Relaxed structures: Si3N4

One point defect at a time was put into Si3N4: N vacancy (site 1 of 2); N vacancy (site 2 of 2); Si interstitial. The perfect cell has 28 atoms. Its lattice was held, and the atoms relaxed.

A neutral Si interstitial in Si3N4 (P63/m), 28-atom cell, relaxed in PBEsol (VASP):
29
Lattice="0 0 5.8223 3.8135 6.6052 0 -3.8135 6.6052 0" pbc="T T T"
Si 3.445 6.581 0.333
N -1.161 2.501 0.933
N 2.502 4.742 0.883
N -1.435 6.48 0.928
Si -1.601 8.22 0.94
Si 0.306 10.474 0.923
Si 1.487 7.762 1.03
N 0.019 8.797 0.971
Si -0.249 2.786 2.385
N -0.002 4.492 2.386
Si 1.591 5.154 2.384
Si -1.383 5.543 2.393
N -2.463 8.693 2.378
N 1.026 11.098 2.381
N 1.235 6.843 2.491
N -1.057 2.248 3.837
N 2.433 4.641 3.799
N -1.485 6.497 3.848
Si 0.221 10.574 3.831
Si 1.334 7.83 3.879
Si -1.649 8.232 3.852
N -0.039 8.869 3.875
Si 1.575 5.087 5.225
Si -0.274 2.816 5.294
N -0.029 4.52 5.259
Si -1.441 5.541 5.289
N 1.422 6.85 5.327
N -2.442 8.769 5.323
N 1.094 10.96 5.275
